Relaxed structures: Ge8SSe7

Biaxial strain was applied to Ge8SSe7 in the (001) plane. Positive strain is tensile. Indices refer to the conventional cell of the ordered crystal (Pm). The atoms and the rest of the lattice relaxed, so that the only stress is the imposed one.

Ge8SSe7 (Pm), -3% biaxial strain in the (001) plane, relaxed in rev-vdW-DF2 (VASP):
{"group": "Pm", "cell": {"a": 8.482, "b": 3.75, "c": 11.048, "beta": 90.15}, "sites": [["Ge", "1a", 0.3171, 0, 0.6243], ["Ge", "1a", 0.4462, 0, 0.1251], ["Ge", "1a", 0.8019, 0, 0.6197], ["Ge", "1a", 0.946, 0, 0.1219], ["Ge", "1b", 0.0519, 0.5, 0.8749], ["Ge", "1b", 0.1971, 0.5, 0.3782], ["Ge", "1b", 0.5495, 0.5, 0.871], ["Ge", "1b", 0.6987, 0.5, 0.3781], ["S", "1b", 0.5052, 0.5, 0.6516], ["Se", "1a", 0.2587, 0, 0.8565], ["Se", "1a", 0.492, 0, 0.3591], ["Se", "1a", 0.7561, 0, 0.8516], ["Se", "1a", 0.9911, 0, 0.3549], ["Se", "1b", 0.0086, 0.5, 0.6427], ["Se", "1b", 0.2402, 0.5, 0.1458], ["Se", "1b", 0.7399, 0.5, 0.1448]]}

Ge8SSe7 (Pm), -1.5% biaxial strain in the (001) plane, relaxed in rev-vdW-DF2 (VASP):
{"group": "Pm", "cell": {"a": 8.613, "b": 3.808, "c": 11.007, "beta": 90.18}, "sites": [["Ge", "1a", 0.318, 0, 0.6241], ["Ge", "1a", 0.4448, 0, 0.1249], ["Ge", "1a", 0.8037, 0, 0.6204], ["Ge", "1a", 0.9442, 0, 0.1226], ["Ge", "1b", 0.0541, 0.5, 0.875], ["Ge", "1b", 0.1957, 0.5, 0.378], ["Ge", "1b", 0.5502, 0.5, 0.8702], ["Ge", "1b", 0.6972, 0.5, 0.3781], ["S", "1b", 0.5022, 0.5, 0.651], ["Se", "1a", 0.2566, 0, 0.8561], ["Se", "1a", 0.4947, 0, 0.3586], ["Se", "1a", 0.753, 0, 0.8519], ["Se", "1a", 0.9938, 0, 0.3552], ["Se", "1b", 0.0062, 0.5, 0.643], ["Se", "1b", 0.243, 0.5, 0.1459], ["Se", "1b", 0.7424, 0.5, 0.1452]]}

Ge8SSe7 (Pm), +1.5% biaxial strain in the (001) plane, relaxed in rev-vdW-DF2 (VASP):
{"group": "Pm", "cell": {"a": 8.875, "b": 3.924, "c": 10.891, "beta": 90.19}, "sites": [["Ge", "1a", 0.3198, 0, 0.6228], ["Ge", "1a", 0.4423, 0, 0.1241], ["Ge", "1a", 0.8078, 0, 0.6203], ["Ge", "1a", 0.9408, 0, 0.1223], ["Ge", "1b", 0.0588, 0.5, 0.8766], ["Ge", "1b", 0.193, 0.5, 0.3786], ["Ge", "1b", 0.5515, 0.5, 0.8693], ["Ge", "1b", 0.6936, 0.5, 0.3793], ["S", "1b", 0.4959, 0.5, 0.65], ["Se", "1a", 0.2524, 0, 0.8554], ["Se", "1a", 0.5001, 0, 0.358], ["Se", "1a", 0.7461, 0, 0.8516], ["Se", "1a", 0.9998, 0, 0.3551], ["Se", "1b", 0.0013, 0.5, 0.6443], ["Se", "1b", 0.2491, 0.5, 0.1462], ["Se", "1b", 0.7477, 0.5, 0.1461]]}

Ge8SSe7 (Pm), +3% biaxial strain in the (001) plane, relaxed in rev-vdW-DF2 (VASP):
{"group": "Pm", "cell": {"a": 9.006, "b": 3.982, "c": 10.821, "beta": 90.19}, "sites": [["Ge", "1a", 0.3204, 0, 0.622], ["Ge", "1a", 0.4418, 0, 0.1237], ["Ge", "1a", 0.8091, 0, 0.62], ["Ge", "1a", 0.9394, 0, 0.1219], ["Ge", "1b", 0.0608, 0.5, 0.8774], ["Ge", "1b", 0.1921, 0.5, 0.3792], ["Ge", "1b", 0.5515, 0.5, 0.869], ["Ge", "1b", 0.6925, 0.5, 0.3802], ["S", "1b", 0.4922, 0.5, 0.6495], ["Se", "1a", 0.0032, 0, 0.3549], ["Se", "1a", 0.2499, 0, 0.8549], ["Se", "1a", 0.5033, 0, 0.358], ["Se", "1a", 0.7419, 0, 0.8512], ["Se", "1b", 0.2529, 0.5, 0.1465], ["Se", "1b", 0.7508, 0.5, 0.1467], ["Se", "1b", 0.9981, 0.5, 0.6449]]}

Ge8SSe7 (Pm), +3% biaxial strain in the (001) plane, other dimensions held, relaxed in rev-vdW-DF2 (VASP):
{"group": "Pm", "cell": {"a": 9.006, "b": 3.982, "c": 10.952, "beta": 90.18}, "sites": [["Ge", "1a", 0.3205, 0, 0.6246], ["Ge", "1a", 0.4415, 0, 0.1262], ["Ge", "1a", 0.8091, 0, 0.6215], ["Ge", "1a", 0.9395, 0, 0.1241], ["Ge", "1b", 0.0603, 0.5, 0.8746], ["Ge", "1b", 0.1919, 0.5, 0.377], ["Ge", "1b", 0.5525, 0.5, 0.8675], ["Ge", "1b", 0.6924, 0.5, 0.3779], ["S", "1b", 0.493, 0.5, 0.6507], ["Se", "1a", 0.0023, 0, 0.3545], ["Se", "1a", 0.2502, 0, 0.8546], ["Se", "1a", 0.5025, 0, 0.3577], ["Se", "1a", 0.7434, 0, 0.8504], ["Se", "1b", 0.2519, 0.5, 0.1468], ["Se", "1b", 0.7501, 0.5, 0.147], ["Se", "1b", 0.9989, 0.5, 0.6446]]}
